Relaxed structures: PtIn2

Films of PtIn2 with (111) faces were cut to different thicknesses. Each has the bulk's composition, and bare surfaces. The in-plane lattice was held at the bulk's, and all atoms relaxed.

The (111) surface of PtIn2 (Fm-3m), 7.5 Å film, relaxed in PBE (GPAW):
6
Lattice="4.5682 0 0 -2.2841 3.9562 0 0 0 18.6001" pbc="T T F"
In 0 0 6.539
Pt 0 2.637 7.452
In 2.284 1.319 8.358
In 0 2.637 10.242
Pt 2.284 1.319 11.149
In 0 0 12.062

The (111) surface of PtIn2 (Fm-3m), 11.2 Å film, relaxed in PBE (GPAW):
9
Lattice="4.5682 0 0 -2.2841 3.9562 0 0 0 22.3335" pbc="T T F"
In 0 0 6.581
Pt 0 2.637 7.473
In 2.284 1.319 8.355
In 0 2.637 10.253
Pt 2.284 1.319 11.167
In 0 0 12.08
In 2.284 1.319 13.978
Pt 0 0 14.86
In 0 2.637 15.753

The (111) surface of PtIn2 (Fm-3m), 14.9 Å film, relaxed in PBE (GPAW):
12
Lattice="4.5682 0 0 -2.2841 3.9562 0 0 0 26.0669" pbc="T T F"
In 0 0 6.505
Pt 0 2.637 7.429
In 2.284 1.319 8.345
In 0 2.637 10.203
Pt 2.284 1.319 11.159
In 0 0 12.105
In 2.284 1.319 13.962
Pt 0 0 14.908
In 0 2.637 15.864
In 0 0 17.722
Pt 0 2.637 18.638
In 2.284 1.319 19.562

The (111) surface of PtIn2 (Fm-3m), 18.7 Å film, relaxed in PBE (GPAW):
15
Lattice="4.5682 0 0 -2.2841 3.9562 0 0 0 29.8003" pbc="T T F"
In 0 0 6.497
Pt 0 2.637 7.435
In 2.284 1.319 8.35
In 0 2.637 10.213
Pt 2.284 1.319 11.156
In 0 0 12.096
In 2.284 1.319 13.951
Pt 0 0 14.9
In 0 2.637 15.849
In 0 0 17.705
Pt 0 2.637 18.645
In 2.284 1.319 19.587
In 0 2.637 21.45
Pt 2.284 1.319 22.365
In 0 0 23.303
